Relaxed structures: Ta5Au

In Ta5Au, every Ta atom was replaced by Ti, V, Hf or W. Each began in the structure of Ta5Au, and the atoms and the lattice relaxed within its symmetry.

Ta5Au (Cmmm), relaxed in MS-PBEl (VASP):
{"group": "Cmmm", "cell": {"a": 4.592, "b": 13.408, "c": 3.403}, "sites": [["Au", "2c", 0, 0.5, 0.5], ["Ta", "2a", 0, 0, 0], ["Ta", "4i", 0, 0.3298, 0], ["Ta", "4j", 0, 0.1635, 0.5]]}

Ti5Au (Cmmm), relaxed in PBEsol (our DFT code):
{"group": "Cmmm", "cell": {"a": 4.041, "b": 12.302, "c": 3.972}, "sites": [["Au", "2c", 0, 0.5, 0.5], ["Ti", "2a", 0, 0, 0], ["Ti", "4i", 0, 0.3294, 0], ["Ti", "4j", 0, 0.1679, 0.5]]}

Ti5Au (Cmmm), relaxed in r2SCAN+SOC (our DFT code):
{"group": "Cmmm", "cell": {"a": 4.063, "b": 12.373, "c": 4.036}, "sites": [["Au", "2c", 0, 0.5, 0.5], ["Ti", "2a", 0, 0, 0], ["Ti", "4i", 0, 0.329, 0], ["Ti", "4j", 0, 0.1672, 0.5]]}

Ti5Au (Cmmm), relaxed in HSE06 (our DFT code):
{"group": "Cmmm", "cell": {"a": 4.085, "b": 12.195, "c": 4.074}, "sites": [["Au", "2c", 0, 0.5, 0.5], ["Ti", "2a", 0, 0, 0], ["Ti", "4i", 0, 0.3275, 0], ["Ti", "4j", 0, 0.1677, 0.5]]}

Hf5Au (Cmmm), relaxed in PBEsol (our DFT code):
{"group": "Cmmm", "cell": {"a": 4.362, "b": 12.987, "c": 4.324}, "sites": [["Au", "2c", 0, 0.5, 0.5], ["Hf", "2a", 0, 0, 0], ["Hf", "4i", 0, 0.3332, 0], ["Hf", "4j", 0, 0.1662, 0.5]]}

Hf5Au (Cmmm), relaxed in r2SCAN+SOC (our DFT code):
{"group": "Cmmm", "cell": {"a": 4.384, "b": 13.126, "c": 4.371}, "sites": [["Au", "2c", 0, 0.5, 0.5], ["Hf", "2a", 0, 0, 0], ["Hf", "4i", 0, 0.3323, 0], ["Hf", "4j", 0, 0.1659, 0.5]]}

Hf5Au (Cmmm), relaxed in HSE06 (our DFT code):
{"group": "Cmmm", "cell": {"a": 4.423, "b": 13.139, "c": 4.432}, "sites": [["Au", "2c", 0, 0.5, 0.5], ["Hf", "2a", 0, 0, 0], ["Hf", "4i", 0, 0.3309, 0], ["Hf", "4j", 0, 0.1666, 0.5]]}

W5Au (Cmmm), unstable to distortion according to a learned potential, relaxed in PBEsol (our DFT code):
{"group": "Cmmm", "cell": {"a": 4.395, "b": 13.183, "c": 3.284}, "sites": [["Au", "2c", 0, 0.5, 0.5], ["W", "2a", 0, 0, 0], ["W", "4i", 0, 0.3288, 0], ["W", "4j", 0, 0.162, 0.5]]}

W5Au (Cmmm), unstable to distortion according to a learned potential, relaxed in MS-PBEl (VASP):
{"group": "Cmmm", "cell": {"a": 4.401, "b": 13.206, "c": 3.286}, "sites": [["Au", "2c", 0, 0.5, 0.5], ["W", "2a", 0, 0, 0], ["W", "4i", 0, 0.329, 0], ["W", "4j", 0, 0.1621, 0.5]]}

W5Au (Cmmm), unstable to distortion according to a learned potential, relaxed in r2SCAN+SOC (our DFT code):
{"group": "Cmmm", "cell": {"a": 4.427, "b": 13.274, "c": 3.282}, "sites": [["Au", "2c", 0, 0.5, 0.5], ["W", "2a", 0, 0, 0], ["W", "4i", 0, 0.3292, 0], ["W", "4j", 0, 0.1625, 0.5]]}

W5Au (Cmmm), unstable to distortion according to a learned potential, relaxed in HSE06 (our DFT code):
{"group": "Cmmm", "cell": {"a": 4.431, "b": 13.287, "c": 3.259}, "sites": [["Au", "2c", 0, 0.5, 0.5], ["W", "2a", 0, 0, 0], ["W", "4i", 0, 0.3289, 0], ["W", "4j", 0, 0.1624, 0.5]]}

W5Au (Cmmm), held on the lattice of Ta5Au, relaxed in r2SCAN (our DFT code):
{"group": "Cmmm", "cell": {"a": 4.631, "b": 13.481, "c": 3.407}, "sites": [["Au", "2c", 0, 0.5, 0.5], ["W", "2a", 0, 0, 0], ["W", "4i", 0, 0.3281, 0], ["W", "4j", 0, 0.1631, 0.5]]}

W5Au (Cmmm), held on the lattice of Ta5Au, relaxed in PBEsol (our DFT code):
{"group": "Cmmm", "cell": {"a": 4.59, "b": 13.398, "c": 3.393}, "sites": [["Au", "2c", 0, 0.5, 0.5], ["W", "2a", 0, 0, 0], ["W", "4i", 0, 0.328, 0], ["W", "4j", 0, 0.1628, 0.5]]}

W5Au (Cmmm), held on the lattice of Ta5Au, relaxed in r2SCAN+SOC (our DFT code):
{"group": "Cmmm", "cell": {"a": 4.619, "b": 13.465, "c": 3.414}, "sites": [["Au", "2c", 0, 0.5, 0.5], ["W", "2a", 0, 0, 0], ["W", "4i", 0, 0.3285, 0], ["W", "4j", 0, 0.1632, 0.5]]}

W5Au (Cmmm), held on the lattice of Ta5Au, relaxed in HSE06 (our DFT code):
{"group": "Cmmm", "cell": {"a": 4.686, "b": 13.455, "c": 3.382}, "sites": [["Au", "2c", 0, 0.5, 0.5], ["W", "2a", 0, 0, 0], ["W", "4i", 0, 0.3281, 0], ["W", "4j", 0, 0.1638, 0.5]]}
